Relaxed structures from a DFT study of Er on Zn's site in ZnO (P63mc)

They can include metastable forms, forms that only their symmetry keeps from distorting, and reference structures, such as a clean host or a free molecule. Many lattices were held, and may come from another functional.

A supercell with the defect (1 Er, 36 O and 35 Zn atoms, charge +1), relaxed in r2SCAN:
72
Lattice="9.7223 0 0 4.8612 8.4198 0 0 0 10.4402" pbc="T T T"
Zn 3.308 1.877 0.015
Zn 6.422 1.877 0.016
Zn 8.071 4.734 0.015
Zn 11.381 4.734 0.015
Zn 6.514 7.43 0.015
Zn 12.938 7.431 0.016
O 3.225 1.865 1.986
O 6.492 1.866 1.986
O 4.858 4.676 1.964
O 8.109 4.666 1.986
O 11.33 4.667 1.986
O 6.476 7.496 1.986
O 9.72 7.483 1.969
O 12.964 7.496 1.986
O 9.72 1.869 2.064
Zn 4.858 0.928 2.608
Zn 3.244 3.744 2.609
Zn 6.471 3.744 2.609
Zn 4.858 6.538 2.609
Zn 8.103 6.549 2.608
Zn 11.335 6.549 2.608
Zn 1.644 0.917 2.695
Zn 8.072 0.918 2.695
Zn 9.719 3.771 2.695
O 4.863 0.935 4.579
O 3.249 3.748 4.58
O 6.478 3.748 4.581
O 4.864 6.544 4.581
O 8.107 6.552 4.578
O 11.343 6.552 4.578
O 1.614 0.942 4.654
O 8.113 0.942 4.654
O 9.724 3.733 4.655
Zn 3.262 1.887 5.212
Zn 6.466 1.887 5.212
Zn 4.864 4.68 5.227
Zn 8.085 4.69 5.212
Zn 11.366 4.689 5.212
Zn 6.483 7.464 5.213
Zn 9.726 7.487 5.209
Zn 12.968 7.464 5.212
Zn 9.725 1.873 5.309
O 3.256 1.884 7.189
O 6.461 1.884 7.189
O 4.858 4.675 7.207
O 8.078 4.684 7.189
O 11.361 4.684 7.189
O 6.476 7.459 7.189
O 9.72 7.483 7.187
O 12.964 7.459 7.189
O 9.719 1.868 7.342
Zn 1.68 0.896 7.761
Zn 4.857 0.927 7.814
Zn 8.034 0.895 7.761
Zn 3.242 3.743 7.83
Zn 6.473 3.743 7.83
Zn 9.718 3.811 7.76
Zn 4.858 6.54 7.83
Zn 8.104 6.549 7.814
Zn 11.333 6.549 7.814
O 1.741 0.87 9.768
O 4.864 0.925 9.791
O 7.987 0.87 9.768
O 3.233 3.738 9.818
O 6.495 3.738 9.818
O 9.725 3.881 9.768
O 4.864 6.563 9.818
O 8.116 6.558 9.792
O 11.334 6.558 9.792
Er 9.726 1.874 10.38
Zn 4.865 4.68 10.429
Zn 9.726 7.487 10.434

A supercell with the defect (1 Er, 96 O and 95 Zn atoms, charge +1), relaxed in r2SCAN:
192
Lattice="12.9631 0 0 6.4815 11.2264 0 0 0 15.6603" pbc="T T T"
Zn 3.33 1.872 0.009
Zn 6.482 1.879 0.005
Zn 9.633 1.872 0.008
Zn 11.299 4.755 0.009
Zn 14.629 4.754 0.009
Zn 9.717 7.481 0.005
Zn 16.21 7.48 0.005
Zn 8.147 10.214 0.009
Zn 17.78 10.214 0.008
O 3.232 1.87 1.98
O 6.481 1.871 1.982
O 9.73 1.87 1.98
O 12.962 1.871 2.031
O 4.857 4.675 1.974
O 8.106 4.675 1.974
O 11.347 4.67 1.98
O 14.578 4.67 1.98
O 6.481 7.489 1.974
O 9.721 7.484 1.982
O 12.963 7.479 1.977
O 16.204 7.483 1.982
O 8.098 10.298 1.98
O 11.338 10.292 1.977
O 14.587 10.292 1.977
O 17.827 10.298 1.98
Zn 4.864 0.933 2.619
Zn 8.097 0.933 2.619
Zn 3.244 3.743 2.623
Zn 6.481 3.744 2.609
Zn 9.718 3.743 2.623
Zn 4.864 6.546 2.608
Zn 8.098 6.546 2.608
Zn 11.341 6.552 2.619
Zn 14.583 6.552 2.619
Zn 6.481 9.351 2.623
Zn 9.725 9.352 2.619
Zn 12.962 9.354 2.605
Zn 16.2 9.352 2.619
Zn 1.65 0.918 2.673
Zn 11.311 0.917 2.673
Zn 12.962 3.777 2.673
O 1.62 0.937 4.626
O 4.857 0.939 4.593
O 8.107 0.939 4.593
O 11.345 0.937 4.626
O 3.237 3.74 4.598
O 6.482 3.743 4.585
O 9.727 3.74 4.598
O 12.964 3.741 4.626
O 4.862 6.549 4.584
O 8.102 6.549 4.584
O 11.343 6.544 4.593
O 14.584 6.544 4.593
O 6.482 9.361 4.598
O 9.718 9.358 4.593
O 12.964 9.356 4.582
O 16.209 9.358 4.593
Zn 3.247 1.875 5.247
Zn 6.483 1.874 5.218
Zn 9.718 1.875 5.247
Zn 4.864 4.68 5.217
Zn 8.101 4.68 5.217
Zn 11.338 4.682 5.247
Zn 14.59 4.682 5.247
Zn 6.482 7.483 5.217
Zn 9.721 7.484 5.218
Zn 12.964 7.487 5.217
Zn 16.207 7.484 5.218
Zn 8.103 10.286 5.247
Zn 11.345 10.29 5.217
Zn 14.583 10.29 5.217
Zn 17.825 10.286 5.247
Zn 12.964 1.872 5.264
O 3.234 1.867 7.223
O 6.481 1.872 7.195
O 9.728 1.868 7.223
O 12.963 1.871 7.239
O 4.861 4.678 7.195
O 8.101 4.678 7.195
O 11.348 4.674 7.223
O 14.577 4.674 7.223
O 6.481 7.483 7.195
O 9.72 7.483 7.196
O 12.962 7.485 7.194
O 16.205 7.483 7.195
O 8.101 10.297 7.223
O 11.343 10.29 7.194
O 14.582 10.29 7.194
O 17.824 10.297 7.223
Zn 4.865 0.932 7.823
Zn 8.096 0.932 7.823
Zn 3.246 3.745 7.829
Zn 6.481 3.743 7.825
Zn 9.715 3.745 7.829
Zn 4.861 6.547 7.825
Zn 8.1 6.548 7.825
Zn 11.342 6.554 7.824
Zn 14.582 6.554 7.824
Zn 6.481 9.347 7.83
Zn 9.727 9.352 7.824
Zn 12.962 9.355 7.822
Zn 16.198 9.352 7.824
Zn 1.617 0.937 7.869
Zn 11.345 0.937 7.868
Zn 12.962 3.739 7.868
O 4.866 0.933 9.803
O 8.099 0.933 9.803
O 3.249 3.747 9.809
O 6.482 3.745 9.805
O 9.715 3.747 9.809
O 4.864 6.548 9.805
O 8.101 6.549 9.805
O 11.344 6.554 9.804
O 14.583 6.554 9.804
O 6.482 9.347 9.809
O 9.728 9.355 9.804
O 12.964 9.356 9.801
O 16.2 9.355 9.804
O 1.61 0.943 9.861
O 11.355 0.943 9.861
O 12.964 3.73 9.861
Zn 3.258 1.879 10.421
Zn 6.483 1.875 10.424
Zn 9.707 1.879 10.421
Zn 4.868 4.682 10.437
Zn 8.097 4.682 10.437
Zn 11.329 4.689 10.421
Zn 14.599 4.689 10.421
Zn 6.482 7.478 10.437
Zn 9.72 7.484 10.425
Zn 12.964 7.489 10.428
Zn 16.208 7.483 10.425
Zn 8.105 10.273 10.421
Zn 11.347 10.29 10.428
Zn 14.581 10.29 10.428
Zn 17.823 10.273 10.421
Zn 12.964 1.872 10.515
O 3.265 1.883 12.408
O 6.481 1.879 12.405
O 9.696 1.883 12.408
O 4.864 4.68 12.42
O 8.097 4.68 12.42
O 11.319 4.693 12.408
O 14.606 4.693 12.407
O 6.481 7.48 12.421
O 9.715 7.48 12.406
O 12.962 7.485 12.41
O 16.21 7.48 12.406
O 8.103 10.263 12.408
O 11.343 10.29 12.41
O 14.582 10.29 12.41
O 17.822 10.262 12.408
O 12.962 1.87 12.574
Zn 1.692 0.894 12.978
Zn 4.879 0.93 13.033
Zn 8.082 0.93 13.033
Zn 11.269 0.893 12.977
Zn 3.251 3.748 13.043
Zn 6.481 3.742 13.043
Zn 9.711 3.748 13.043
Zn 12.962 3.825 12.978
Zn 4.86 6.548 13.043
Zn 8.101 6.548 13.043
Zn 11.337 6.567 13.033
Zn 14.587 6.566 13.033
Zn 6.481 9.343 13.044
Zn 9.736 9.342 13.033
Zn 16.189 9.341 13.033
Zn 12.962 9.355 13.039
O 1.751 0.861 14.99
O 4.893 0.922 15.014
O 8.07 0.922 15.014
O 11.211 0.86 14.99
O 3.23 3.735 15.034
O 6.482 3.743 15.027
O 9.735 3.735 15.034
O 12.964 3.892 14.99
O 4.862 6.549 15.027
O 8.102 6.549 15.027
O 11.339 6.583 15.014
O 14.588 6.582 15.014
O 9.75 9.335 15.014
O 16.176 9.334 15.014
O 6.482 9.37 15.034
O 12.963 9.355 15.018
Er 12.962 1.87 15.568
Zn 4.866 4.681 15.656
Zn 8.099 4.681 15.656
Zn 6.482 7.48 15.655
Zn 12.964 7.497 15.657
Zn 11.354 10.285 15.657
Zn 14.573 10.284 15.657

A supercell with the defect (1 Er, 36 O and 35 Zn atoms, charge +1), relaxed in HSE06 with r2SCAN's correction to the forces for the k-mesh:
72
Lattice="9.7644 0 0 4.8822 8.4562 0 0 0 10.4873" pbc="T T T"
Zn 3.32 1.883 0.012
Zn 6.45 1.884 0.013
Zn 8.106 4.753 0.012
Zn 11.427 4.753 0.012
Zn 6.541 7.463 0.013
Zn 12.993 7.464 0.013
O 3.24 1.874 1.994
O 6.519 1.874 1.994
O 4.88 4.696 1.976
O 8.144 4.687 1.994
O 11.38 4.687 1.994
O 6.504 7.527 1.994
O 9.762 7.515 1.98
O 13.02 7.527 1.994
O 9.762 1.877 2.067
Zn 4.879 0.933 2.622
Zn 3.258 3.76 2.622
Zn 6.5 3.76 2.622
Zn 4.879 6.567 2.622
Zn 8.139 6.577 2.621
Zn 11.384 6.577 2.622
Zn 1.654 0.92 2.702
Zn 8.104 0.92 2.702
Zn 9.761 3.79 2.702
O 4.884 0.939 4.602
O 3.262 3.763 4.603
O 6.506 3.763 4.603
O 4.884 6.573 4.604
O 8.141 6.579 4.601
O 11.392 6.579 4.602
O 1.623 0.945 4.671
O 8.145 0.944 4.67
O 9.766 3.752 4.67
Zn 3.275 1.894 5.238
Zn 6.494 1.894 5.238
Zn 4.885 4.7 5.249
Zn 8.12 4.709 5.238
Zn 11.414 4.709 5.238
Zn 6.511 7.497 5.238
Zn 9.767 7.519 5.233
Zn 13.023 7.497 5.238
Zn 9.766 1.881 5.315
O 3.269 1.89 7.224
O 6.492 1.89 7.224
O 4.88 4.697 7.24
O 8.116 4.704 7.224
O 11.409 4.705 7.224
O 6.505 7.495 7.224
O 9.763 7.516 7.222
O 13.02 7.495 7.224
O 9.763 1.878 7.359
Zn 1.683 0.903 7.795
Zn 4.88 0.932 7.849
Zn 8.077 0.904 7.795
Zn 9.761 3.823 7.795
Zn 8.14 6.578 7.849
Zn 11.384 6.578 7.849
Zn 3.257 3.759 7.864
Zn 6.502 3.76 7.864
Zn 4.879 6.569 7.865
O 1.735 0.88 9.817
O 4.884 0.929 9.839
O 8.034 0.881 9.817
O 9.766 3.881 9.816
O 8.15 6.585 9.839
O 11.383 6.585 9.839
O 3.246 3.754 9.864
O 6.522 3.754 9.863
O 4.884 6.591 9.864
Er 9.768 1.881 10.436
Zn 4.885 4.7 10.479
Zn 9.767 7.519 10.483

A supercell with the defect (1 Er, 36 O and 35 Zn atoms, charge +1), relaxed in PBEsol with r2SCAN's correction to the forces for the k-mesh:
72
Lattice="9.708 0 0 4.854 8.4074 0 0 0 10.449" pbc="T T T"
Zn 3.301 1.875 0.017
Zn 6.414 1.876 0.017
Zn 8.06 4.727 0.017
Zn 11.363 4.726 0.017
Zn 6.504 7.42 0.017
Zn 12.921 7.42 0.017
O 3.22 1.863 1.986
O 6.481 1.863 1.986
O 4.851 4.669 1.966
O 8.096 4.66 1.986
O 11.313 4.659 1.986
O 6.465 7.483 1.986
O 9.705 7.471 1.97
O 12.944 7.483 1.986
O 9.704 1.866 2.067
Zn 4.849 0.926 2.613
Zn 3.239 3.738 2.614
Zn 6.461 3.738 2.615
Zn 4.85 6.528 2.615
Zn 8.09 6.539 2.613
Zn 11.318 6.538 2.613
Zn 1.64 0.915 2.695
Zn 8.057 0.915 2.695
Zn 9.703 3.765 2.695
O 4.857 0.935 4.581
O 3.245 3.743 4.584
O 6.469 3.743 4.584
O 4.858 6.535 4.584
O 8.096 6.543 4.582
O 11.327 6.543 4.582
O 1.613 0.941 4.654
O 8.1 0.941 4.654
O 9.711 3.73 4.654
Zn 3.257 1.884 5.219
Zn 6.458 1.884 5.219
Zn 4.858 4.674 5.234
Zn 8.075 4.684 5.219
Zn 11.349 4.683 5.219
Zn 6.475 7.455 5.22
Zn 9.712 7.477 5.216
Zn 12.95 7.454 5.219
Zn 9.712 1.871 5.307
O 3.251 1.88 7.193
O 6.451 1.88 7.194
O 4.851 4.668 7.212
O 8.066 4.677 7.194
O 11.344 4.677 7.194
O 6.466 7.448 7.194
O 12.945 7.448 7.194
O 9.705 7.471 7.192
O 9.705 1.866 7.334
Zn 1.675 0.896 7.768
Zn 4.85 0.925 7.823
Zn 8.026 0.896 7.768
Zn 3.237 3.736 7.839
Zn 6.463 3.736 7.839
Zn 9.704 3.802 7.768
Zn 4.85 6.53 7.839
Zn 8.092 6.539 7.823
Zn 11.317 6.539 7.823
O 1.737 0.869 9.773
O 4.857 0.924 9.799
O 7.976 0.869 9.773
O 3.229 3.733 9.824
O 6.484 3.734 9.824
O 9.711 3.873 9.773
O 8.105 6.548 9.799
O 11.318 6.548 9.799
O 4.857 6.552 9.824
Er 9.712 1.871 10.397
Zn 4.857 4.674 10.443
Zn 9.713 7.477 10.447
